Relaxed structures: CoNiSi4

One point defect at a time was put into CoNiSi4: Si vacancy; Ni-on-Co antisite; Ni vacancy. The perfect cell has 24 atoms. Its lattice was held, and the atoms relaxed.

A neutral Ni-on-Co antisite in CoNiSi4 (P4/mmm), 24-atom cell, relaxed in PBEsol (VASP):
{"group": "I4/mmm", "cell": {"a": 7.536, "c": 10.682}, "sites": [["Co", "2a", 0, 0, 0], ["Co", "4c", 0, 0.5, 0], ["Ni", "2b", 0, 0, 0.5], ["Ni", "8f", 0.25, 0.25, 0.25], ["Si", "16n", 0, 0.2491, 0.1225], ["Si", "16n", 0, 0.253, 0.3755]]}
